Relaxed structures: SrZn3

In SrZn3, one Zn atom in 27 (site 3 of 3) was replaced by Li or Al. All runs used one cell of 36 atoms, in which the atoms and the lattice relaxed.

SrZn3 (C2/m), relaxed in PBEsol:
{"group": "C2/m", "cell": {"a": 9.711, "b": 5.586, "c": 9.278, "beta": 110.46}, "sites": [["Sr", "2a", 0, 0, 0], ["Sr", "4i", 0.1435, 0, 0.43], ["Zn", "2d", 0, 0.5, 0.5], ["Zn", "4i", 0.0811, 0.5, 0.2389], ["Zn", "4i", 0.1662, 0.5, 0.9962], ["Zn", "8j", 0.1702, 0.248, 0.7598]]}

SrZn3 (C2/m), relaxed in r2SCAN+D3(BJ):
{"group": "C2/m", "cell": {"a": 9.725, "b": 5.594, "c": 9.281, "beta": 110.52}, "sites": [["Sr", "2a", 0, 0, 0], ["Sr", "4i", 0.1436, 0, 0.4302], ["Zn", "2d", 0, 0.5, 0.5], ["Zn", "4i", 0.0807, 0.5, 0.2378], ["Zn", "4i", 0.1663, 0.5, 0.9964], ["Zn", "8j", 0.1704, 0.2482, 0.7607]]}

SrZn3 (C2/m), relaxed in HSE06:
{"group": "C2/m", "cell": {"a": 9.981, "b": 5.74, "c": 9.526, "beta": 110.47}, "sites": [["Sr", "2a", 0, 0, 0], ["Sr", "4i", 0.1432, 0, 0.4293], ["Zn", "2d", 0, 0.5, 0.5], ["Zn", "4i", 0.0822, 0.5, 0.2391], ["Zn", "4i", 0.166, 0.5, 0.9949], ["Zn", "8j", 0.1705, 0.2467, 0.7594]]}

SrZn3 (C2/m), relaxed in HISS:
{"group": "C2/m", "cell": {"a": 9.949, "b": 5.715, "c": 9.491, "beta": 110.52}, "sites": [["Sr", "2a", 0, 0, 0], ["Sr", "4i", 0.1434, 0, 0.43], ["Zn", "2d", 0, 0.5, 0.5], ["Zn", "4i", 0.0815, 0.5, 0.2383], ["Zn", "4i", 0.1665, 0.5, 0.9957], ["Zn", "8j", 0.1704, 0.2476, 0.7598]]}

Li substituting for Zn (site 3 of 3) in SrZn3 (C2/m), 1 in 27, relaxed in r2SCAN:
36
Lattice="-2.8426 -1.6332 -8.7706 -0.0242 9.7993 0.0073 8.5268 4.8788 0.0041" pbc="T T T"
Sr 5.684 3.247 -8.753
Zn 2.892 4.825 -8.759
Sr -0.013 3.255 -8.742
Zn 5.691 6.528 -8.701
Sr 2.827 8.156 -8.746
Zn 2.824 11.419 -8.709
Zn -1.409 0.807 -6.668
Zn 1.394 0.793 -6.687
Zn -1.434 5.724 -6.679
Zn 1.403 5.705 -6.725
Zn 4.24 5.692 -6.667
Zn -0.024 8.159 -6.673
Zn 5.666 8.203 -6.671
Zn 4.271 10.584 -6.674
Zn 2.838 3.218 -6.636
Sr -0.022 3.259 -4.993
Sr 5.677 3.257 -4.989
Sr 2.813 8.168 -5.017
Zn 5.686 6.504 -4.498
Zn 2.839 1.623 -4.386
Zn -0.015 6.538 -4.368
Sr -0.005 -0.002 -3.78
Sr 2.807 4.874 -3.785
Sr 5.684 9.814 -3.765
Zn 1.386 2.428 -2.078
Zn 4.278 2.458 -2.06
Zn -0.011 4.871 -2.082
Zn 5.701 4.852 -2.081
Li 4.328 7.293 -2.066
Zn 7.147 7.333 -2.058
Zn 1.362 7.353 -2.101
Zn 2.795 9.833 -2.102
Zn 7.078 12.28 -2.068
Zn 2.821 1.63 -0.021
Zn -0.024 6.532 -0.038
Zn 2.779 8.19 -0.014

Li substituting for Zn (site 3 of 3) in SrZn3 (C2/m), 1 in 27, relaxed in PBEsol:
36
Lattice="-2.8065 -1.6134 -8.7088 -0.0259 9.6882 0.0065 8.4283 4.8218 0.0006" pbc="T T T"
Zn 2.81 1.609 -8.667
Sr -0.011 3.217 -8.67
Sr 5.621 3.208 -8.697
Zn 5.619 6.451 -8.66
Sr 2.797 8.067 -8.678
Zn 1.394 5.635 -6.658
Zn -1.393 0.797 -6.617
Zn 1.386 0.788 -6.629
Zn 2.807 3.199 -6.589
Zn 4.2 5.629 -6.615
Zn -1.424 5.651 -6.622
Zn -0.024 8.07 -6.616
Zn 5.604 8.093 -6.617
Zn 4.215 10.467 -6.621
Sr -0.018 3.222 -4.957
Sr 5.617 3.217 -4.958
Sr 2.781 8.073 -4.983
Zn 2.809 1.605 -4.352
Zn 5.627 6.429 -4.431
Zn -0.015 6.46 -4.342
Sr 0 -0.004 -3.755
Sr 2.78 4.819 -3.765
Sr 5.616 9.701 -3.744
Zn 1.376 2.408 -2.078
Zn 4.226 2.429 -2.065
Zn -0.008 4.82 -2.086
Zn 5.633 4.805 -2.088
Li 4.251 7.224 -2.06
Zn 7.052 7.244 -2.076
Zn 1.362 7.277 -2.091
Zn 2.76 9.701 -2.093
Zn 6.997 12.131 -2.067
Zn 2.795 1.61 -0.025
Zn 5.658 6.399 -0.003
Zn -0.019 6.452 -0.037
Zn 2.758 8.087 0.001

Li substituting for Zn (site 3 of 3) in SrZn3 (C2/m), 1 in 27, relaxed in r2SCAN+D3(BJ):
36
Lattice="-2.8073 -1.6169 -8.7035 -0.0325 9.7017 0.0101 8.4417 4.8228 -0.0013" pbc="T T T"
Zn 2.822 1.604 -8.661
Sr -0.009 3.219 -8.675
Sr 5.635 3.207 -8.692
Zn 2.864 4.778 -8.699
Sr 2.799 8.07 -8.679
Zn 5.63 6.456 -8.65
Zn 1.394 5.644 -6.672
Zn -1.397 0.801 -6.617
Zn 1.39 0.784 -6.634
Zn 2.812 3.188 -6.588
Zn 4.205 5.633 -6.614
Zn -1.421 5.664 -6.622
Zn -0.025 8.074 -6.618
Zn 5.609 8.104 -6.617
Zn 4.221 10.473 -6.624
Sr -0.019 3.226 -4.951
Sr 5.625 3.217 -4.955
Sr 2.785 8.079 -4.973
Zn 2.816 1.604 -4.355
Zn 5.633 6.432 -4.44
Zn -0.018 6.47 -4.335
Sr 0.002 -0.003 -3.758
Sr 2.781 4.825 -3.758
Sr 5.621 9.708 -3.739
Zn 1.377 2.403 -2.063
Zn 4.235 2.427 -2.055
Zn -0.012 4.826 -2.07
Zn 5.646 4.807 -2.082
Li 4.271 7.223 -2.051
Zn 7.067 7.248 -2.06
Zn 1.346 7.28 -2.086
Zn 2.761 9.726 -2.087
Zn 7.004 12.147 -2.056
Zn 2.799 1.61 -0.021
Zn -0.024 6.464 -0.031
Zn 2.75 8.099 -0.013

Li substituting for Zn (site 3 of 3) in SrZn3 (C2/m), 1 in 27, relaxed in HSE06:
36
Lattice="-2.885 -1.6591 -8.9382 -0.0179 9.9579 0.0048 8.6636 4.9636 -0.0003" pbc="T T T"
Zn 2.901 1.66 -8.884
Sr -0.009 3.303 -8.913
Sr 5.778 3.306 -8.929
Zn 5.783 6.635 -8.874
Sr 2.884 8.298 -8.92
Zn -1.427 0.818 -6.78
Zn 1.415 0.806 -6.806
Zn 2.883 3.293 -6.755
Zn -1.463 5.811 -6.797
Zn 1.44 5.794 -6.829
Zn 4.308 5.789 -6.781
Zn -0.018 8.3 -6.791
Zn 5.761 8.341 -6.789
Zn 4.351 10.758 -6.794
Sr -0.019 3.313 -5.095
Sr 5.77 3.317 -5.095
Sr 2.866 8.302 -5.124
Zn 5.785 6.612 -4.553
Zn 2.885 1.654 -4.473
Zn -0.007 6.644 -4.451
Sr 2.857 4.957 -3.847
Sr -0.014 9.953 -3.847
Sr 5.779 9.977 -3.838
Zn 1.408 7.485 -2.155
Zn 2.846 9.97 -2.157
Zn 1.408 2.468 -2.137
Zn 4.358 2.503 -2.117
Zn -0.007 4.94 -2.139
Zn 5.794 4.943 -2.149
Li 4.381 7.429 -2.114
Zn 7.254 7.456 -2.13
Zn 7.196 12.487 -2.133
Zn -0.016 6.639 -0.052
Zn 2.864 1.654 -0.034
Zn 5.815 6.576 -0.005
Zn 2.847 8.31 -0.002

Li substituting for Zn (site 3 of 3) in SrZn3 (C2/m), 1 in 27, relaxed in HISS:
36
Lattice="-2.8739 -1.6535 -8.9037 -0.0293 9.9176 0.0097 8.6378 4.9336 -0.0002" pbc="T T T"
Sr -0.009 3.287 -8.875
Sr 5.764 3.282 -8.896
Zn 2.937 4.872 -8.893
Sr 2.867 8.255 -8.879
Zn 2.893 1.647 -8.849
Zn 5.762 6.607 -8.837
Zn -1.428 0.818 -6.761
Zn -1.449 5.795 -6.768
Zn 1.432 5.768 -6.824
Zn 4.295 5.761 -6.754
Zn -0.023 8.256 -6.766
Zn 5.739 8.306 -6.761
Zn 1.379 10.712 -6.777
Zn 4.332 10.704 -6.773
Zn 2.876 3.25 -6.723
Sr -0.021 3.298 -5.068
Sr 5.753 3.294 -5.071
Sr 2.851 8.264 -5.094
Zn 5.77 6.572 -4.556
Zn 2.879 1.639 -4.457
Zn -0.012 6.617 -4.426
Sr 2.846 4.932 -3.838
Sr -0.027 9.911 -3.835
Sr 5.756 9.928 -3.822
Zn 1.406 2.453 -2.117
Zn 4.349 2.491 -2.099
Zn -0.012 4.915 -2.124
Zn 5.782 4.916 -2.136
Zn 1.369 7.444 -2.146
Li 4.371 7.387 -2.096
Zn 7.236 7.412 -2.112
Zn 2.821 9.954 -2.147
Zn 7.164 12.429 -2.109
Zn 2.856 1.645 -0.027
Zn -0.024 6.606 -0.042
Zn 2.811 8.286 -0.015

Al substituting for Zn (site 3 of 3) in SrZn3 (C2/m), 1 in 27, relaxed in r2SCAN:
36
Lattice="-2.8474 -1.6384 -8.7808 0.0265 9.8025 -0.0033 8.4966 4.9242 0.0124" pbc="T T T"
Sr -2.813 8.16 -8.78
Zn -2.821 1.628 -8.749
Zn 0.003 6.549 -8.716
Zn 2.864 11.44 -8.744
Zn -1.418 0.814 -6.678
Zn 1.393 0.821 -6.693
Zn 2.824 3.289 -6.687
Zn -1.428 5.709 -6.698
Zn 1.421 5.718 -6.67
Zn 4.227 5.72 -6.695
Zn 0.001 8.194 -6.682
Zn 5.667 8.192 -6.682
Zn 4.265 10.63 -6.672
Sr -0.002 3.27 -5.007
Sr 5.655 3.288 -4.997
Sr 2.834 8.18 -5.015
Zn 2.822 1.642 -4.391
Zn 0.006 6.541 -4.383
Zn 5.662 6.556 -4.401
Sr -0.009 0.005 -3.769
Sr 2.827 4.899 -3.779
Sr 5.681 9.83 -3.78
Zn 1.408 2.452 -2.103
Zn 4.249 2.468 -2.08
Zn 0.008 4.898 -2.096
Zn 5.657 4.895 -2.081
Zn 1.454 7.36 -2.075
Al 4.264 7.361 -2.082
Zn 7.109 7.395 -2.068
Zn 2.861 9.788 -2.086
Zn 7.094 12.287 -2.097
Zn 2.816 1.647 -0.03
Sr 2.842 4.915 0.002
Zn 5.695 6.533 -0.015
Sr 5.678 9.812 0.004
Zn 8.489 11.456 -0.023

Al substituting for Zn (site 3 of 3) in SrZn3 (C2/m), 1 in 27, relaxed in PBEsol:
36
Lattice="-2.8149 -1.6212 -8.7167 0.0202 9.6971 -0.0009 8.4056 4.866 0.0116" pbc="T T T"
Zn -2.795 1.61 -8.683
Zn -0.009 6.481 -8.654
Zn 2.826 11.312 -8.675
Zn -1.401 0.804 -6.619
Zn 1.376 0.809 -6.633
Zn 2.798 3.249 -6.626
Zn -1.416 5.65 -6.633
Zn 1.407 5.65 -6.617
Zn 4.187 5.653 -6.63
Zn -0.005 8.1 -6.618
Zn 5.607 8.104 -6.621
Zn 4.219 10.514 -6.612
Sr -0.003 3.233 -4.969
Sr 5.595 3.249 -4.953
Sr 2.801 8.09 -4.98
Zn 2.792 1.62 -4.359
Zn 0.005 6.469 -4.354
Zn 5.6 6.482 -4.373
Sr 2.795 4.842 -3.751
Sr 5.619 9.722 -3.75
Sr -0.008 0.004 -3.743
Zn 1.39 2.422 -2.093
Zn 4.206 2.439 -2.074
Zn 0.008 4.841 -2.089
Zn 5.595 4.836 -2.076
Zn 1.427 7.275 -2.074
Al 4.212 7.281 -2.076
Zn 7.032 7.311 -2.068
Zn 2.825 9.69 -2.083
Zn 7.015 12.15 -2.086
Zn 2.788 1.626 -0.025
Sr 2.812 4.861 0.003
Zn 5.638 6.459 -0.012
Sr 0.026 9.693 -0.016
Sr 5.613 9.703 0.005
Zn 8.4 11.327 -0.018

Al substituting for Zn (site 3 of 3) in SrZn3 (C2/m), 1 in 27, relaxed in r2SCAN+D3(BJ):
36
Lattice="-2.8211 -1.6234 -8.7172 0.0261 9.7106 -0.0028 8.4216 4.8779 0.0115" pbc="T T T"
Zn -2.797 1.612 -8.688
Zn 0.001 6.488 -8.655
Zn 2.838 11.332 -8.681
Zn -1.405 0.805 -6.627
Zn 1.381 0.814 -6.642
Zn 2.801 3.257 -6.634
Zn -1.414 5.658 -6.646
Zn 1.41 5.662 -6.621
Zn 4.193 5.667 -6.642
Zn 0 8.114 -6.628
Zn 5.615 8.116 -6.631
Zn 4.227 10.53 -6.621
Sr -0.003 3.239 -4.969
Sr 5.605 3.258 -4.956
Sr 2.808 8.102 -4.977
Zn 2.797 1.626 -4.361
Zn 0.007 6.479 -4.353
Zn 5.612 6.495 -4.367
Sr 2.803 4.851 -3.753
Sr 5.633 9.739 -3.757
Sr -0.006 0.005 -3.745
Zn 1.396 2.428 -2.089
Zn 4.212 2.444 -2.067
Zn 5.609 4.849 -2.07
Zn 0.01 4.851 -2.084
Zn 1.439 7.289 -2.064
Al 4.224 7.294 -2.07
Zn 7.045 7.323 -2.059
Zn 2.838 9.701 -2.075
Zn 7.035 12.171 -2.084
Zn 2.793 1.631 -0.026
Sr 2.817 4.868 0.002
Zn 5.645 6.472 -0.013
Sr 0.034 9.707 -0.006
Sr 5.628 9.721 0.004
Zn 8.416 11.349 -0.022

Al substituting for Zn (site 3 of 3) in SrZn3 (C2/m), 1 in 27, relaxed in HSE06:
36
Lattice="-2.8891 -1.6632 -8.9334 0.0188 9.9565 -0.0018 8.6304 4.9944 0.0104" pbc="T T T"
Zn -2.867 1.657 -8.897
Zn 0.005 6.648 -8.868
Sr -2.864 8.289 -8.924
Zn 2.9 11.616 -8.892
Zn -1.433 0.824 -6.783
Zn 1.416 0.828 -6.792
Zn 2.871 3.347 -6.793
Zn -1.458 5.792 -6.8
Zn 1.447 5.806 -6.774
Zn 4.283 5.799 -6.803
Zn 0.002 8.328 -6.785
Zn 5.757 8.313 -6.779
Zn 4.334 10.788 -6.775
Sr 0.001 3.322 -5.099
Sr 5.746 3.332 -5.096
Sr 2.881 8.303 -5.099
Zn 2.868 1.665 -4.461
Zn 0.001 6.643 -4.459
Zn 5.755 6.654 -4.467
Sr -0.01 0.004 -3.831
Sr 2.875 4.981 -3.835
Sr 5.762 9.971 -3.836
Zn 1.425 2.494 -2.153
Zn 4.324 2.506 -2.137
Zn 0.001 4.97 -2.149
Zn 5.744 4.968 -2.137
Zn 1.477 7.484 -2.123
Al 4.318 7.477 -2.13
Zn 7.221 7.506 -2.122
Zn 2.894 9.931 -2.136
Zn 7.192 12.472 -2.147
Zn 2.864 1.67 -0.037
Sr 2.887 4.994 -0.002
Zn 5.774 6.637 -0.031
Sr 5.76 9.959 0
Zn 8.619 11.622 -0.027

Al substituting for Zn (site 3 of 3) in SrZn3 (C2/m), 1 in 27, relaxed in HISS:
36
Lattice="-2.8788 -1.6576 -8.9038 0.021 9.918 -0.0016 8.5978 4.9772 0.0111" pbc="T T T"
Zn -2.854 1.649 -8.872
Sr -2.852 8.256 -8.896
Zn 2.893 11.571 -8.866
Zn 0.005 6.623 -8.839
Zn -1.43 0.822 -6.765
Zn 1.417 0.831 -6.774
Zn 2.859 3.334 -6.777
Zn -1.452 5.771 -6.783
Zn 1.434 5.787 -6.754
Zn 4.268 5.778 -6.787
Zn 0.002 8.293 -6.766
Zn 5.735 8.272 -6.76
Zn 4.316 10.748 -6.756
Sr 0.001 3.309 -5.076
Sr 5.724 3.32 -5.073
Sr 2.87 8.271 -5.077
Zn 5.734 6.63 -4.453
Zn 2.857 1.66 -4.448
Zn 0.001 6.617 -4.444
Sr -0.009 0.004 -3.824
Sr 2.865 4.961 -3.828
Sr 5.742 9.934 -3.829
Zn 1.424 2.482 -2.142
Zn 4.3 2.494 -2.125
Zn 0.003 4.96 -2.137
Zn 5.725 4.951 -2.125
Al 4.307 7.447 -2.122
Zn 1.473 7.453 -2.108
Zn 7.195 7.478 -2.107
Zn 2.888 9.895 -2.121
Zn 7.171 12.425 -2.135
Zn 2.852 1.665 -0.031
Sr 2.877 4.975 -0.001
Zn 5.751 6.614 -0.028
Sr 5.74 9.922 0
Zn 8.587 11.58 -0.02
